Monoclinic InBNBi from first principles

InBNBi was derived from InGaNSb (Cm; itself made from InSb by substitution) by replacing Ga by B, then replacing Sb by Bi.

Structure relaxed by PBE+D3(BJ) in the program VASP.

Computing times, on virtual CPUs of a shared server
Method | k-points | One run
PBE+D3(BJ) (VASP) | 11×11×7 | 3.3 min on 1 CPU
r2SCAN+rVV10 (VASP) | 11×11×7 | 5.8 min on 2 CPUs
One run is the wall time to compute the 4-atom cell from scratch, at fixed geometry with those k-points, plus any analysis of its bands, orbitals and charges, which differs between methods.

A machine-learned potential finds that this structure, once disturbed, distorts and gains at least 61 meV per atom. The density of states is a broadened average over interpolated bands, and can be 20% or more from the value at the Fermi level itself. The Fermi velocity is from interpolated bands, which at times puts it 10 to 20% too low.

data_InBNBi
_symmetry_space_group_name_H-M 'Cm'
_symmetry_Int_Tables_number 8
_cell_length_a 4.551
_cell_length_b 5.65
_cell_length_c 6.257
_cell_angle_alpha 90
_cell_angle_beta 109.65
_cell_angle_gamma 90
loop_
_atom_site_label
_atom_site_fract_x
_atom_site_fract_y
_atom_site_fract_z
N1 0.092 0 0.5489
B1 0.3853 0 0.5548
In1 0.628 0 0.2749
Bi1 0.8947 0 0.8714

Property | PBE+D3(BJ)
Formation energy (eV/atom) | 0.393
Volume per atom (Å³) | 18.94
Density of states at E_F (states/eV per atom) | 0.34
Mean Fermi velocity (10⁵ m/s) | 6.8

It has no band gap in PBE+D3(BJ).

In PBE+D3(BJ) it is unstable against its elements.